Computed properties of Pd5Si2 (C2/c)

The starting structure is a calculated one from the Alexandria database (agm003288234).

VASP relaxed the cell in r2SCAN, with PBE PAW potentials (Si, Pd), a 450 eV cutoff, Gaussian smearing of 0.1 eV. A copy was also relaxed with PBEsol (VASP) and the machine-learned potential MACE-MPA-0.

Computing times, on virtual CPUs of a shared Intel Xeon server
Method | k-points | One run
r2SCAN (VASP) | 6×6×6 | not given
r2SCAN (GPAW) | 6×6×6 | 13 min on 8 CPUs
PBEsol (VASP) | 6×6×6 | not given
r2SCAN-L (VASP) | 6×6×6 | not given
rSCAN (VASP) | 6×6×6 | not given
MACE-MPA-0 | n/a | under 1 s on 1 CPU
One run is the wall time to compute the 14-atom cell from scratch, at fixed geometry with those k-points, plus any analysis of its bands, orbitals and charges, which differs between methods.

The density of states is a broadened average over interpolated bands, and can be 20% or more from the value at the Fermi level itself. The k-mesh alone can make changes of about 3% in the density of states, so its trend here is hardly resolved.

data_Pd5Si2
_symmetry_space_group_name_H-M 'C2/c'
_symmetry_Int_Tables_number 15
_cell_length_a 12.91
_cell_length_b 5.856
_cell_length_c 5.513
_cell_angle_alpha 90
_cell_angle_beta 97.75
_cell_angle_gamma 90
loop_
_atom_site_label
_atom_site_fract_x
_atom_site_fract_y
_atom_site_fract_z
Si1 0.111 0.2372 0.5638
Pd1 0 0.0384 0.25
Pd2 0.4093 0.1287 0.0358
Pd3 0.2214 0.0699 0.3024

Property | r2SCAN | PBEsol | MACE-MPA-0
Formation energy (eV/atom) | −0.599 | −0.640 | −0.607
Volume per atom (Å³) | 14.75 | 14.36 | 14.96
Bulk modulus (GPa) | n/a | n/a | 141
Density of states within 0.4 eV of E_F (states/eV per atom) | 0.31 | 0.33 | n/a

It has no band gap in r2SCAN, and the states at the Fermi level are mainly Pd d.

At 0 K, MACE-MPA-0 finds no imaginary vibration in a supercell of 28 atoms.